Orthorhombic Cd3Y6Al2In from first principles

Cd3Y6Al2In was built from MgY2Al (Fm-3m) by replacing 33.3% of the Al by In in an ordered pattern, then replacing Mg by Cd.

How was it computed?
The DFT code relaxed the cell in r2SCAN, with the DFT code's soft PAW datasets, plane waves to 500 eV, Gaussian smearing of 0.1 eV. A copy was also relaxed with the hybrid HSE06, PBEsol and the machine-learned potential PET-OMat-S.

Computing times, on virtual CPUs of a shared AMD EPYC server
Method | k-points | One run
r2SCAN | 7×7×7 | 74 s on 2 CPUs
PBEsol | 7×7×7 | 97 s on 1 CPU
r2SCAN (second run) | 7×7×7 | 52 s on 2 CPUs
HSE06 | 7×7×7 | 50 s on 16 CPUs
HSE12s | 7×7×7 | 50 s on 16 CPUs
PET-OMat-S | n/a | under 1 s on 1 CPU
One run is the wall time to compute the 12-atom cell from scratch, at fixed geometry with those k-points, plus any analysis of its bands, orbitals and charges, which differs between methods.

HSE06 tends to make a metal's bands too wide and its moments too large, so a GGA is often nearer to measurement. The density of states is a broadened average over interpolated bands, and can be 20% or more from the value at the Fermi level itself.

Where are the atoms?
Orthorhombic, Immm (No. 71), with a = 5.224 Å, b = 7.405 Å, c = 15.676 Å
Cd 2a (0, 0, 0), 4i (0, 0, 0.3340)
In 2d (0, 1/2, 0)
Al 4j (1/2, 0, 0.1671)
Y 4h (1/2, 0.243, 0), 8l (0, 0.247, 0.1691)

What does the calculation predict?
Property | r2SCAN | HSE06 | PBEsol | PET-OMat-S
Formation energy (eV/atom) | −0.477 | −0.485 | −0.436 | −0.419
Volume per atom (Å³) | 25.27 | 25.33 | 24.40 | 25.42
Bulk modulus (GPa) | n/a | n/a | 66 | 58
Density of states within 0.4 eV of E_F (states/eV per atom) | 0.60 | 0.49 | 0.68 | n/a
Shear modulus (GPa) | n/a | n/a | 36 | 30
Debye temperature from elasticity (K) | n/a | n/a | 281 | 259
Highest phonon at Γ (cm⁻¹) | 236 | n/a | 237 | 222

It has no band gap in r2SCAN, and the states at the Fermi level are mainly Y d. It has none in HSE06 or HSE12s either.

What is known of its stability?
At 0 K, r2SCAN finds no imaginary vibration at the zone centre.